Relaxed structures: Ti3AlC

Superlattices of Ti3AlC and Ti3InC were built with (110) interfaces. Each has n planes of Al and then n of In, and n was varied. Indices refer to the conventional cell of the ordered crystal (Pm-3m). Each stands free: its atoms and lattice relaxed, so the two kinds of layer share one in-plane lattice. The two pure crystals are given unstrained, in the same structure.

Ti6AlInC2 (P4/mmm), 1 + 1 superlattice, relaxed in PBEsol (GPAW):
{"group": "P4/mmm", "cell": {"a": 5.899, "c": 4.169}, "sites": [["Al", "1c", 0.5, 0.5, 0], ["C", "2e", 0, 0.5, 0.5], ["In", "1a", 0, 0, 0], ["Ti", "2f", 0, 0.5, 0], ["Ti", "4k", 0.2538, 0.2538, 0.5]]}
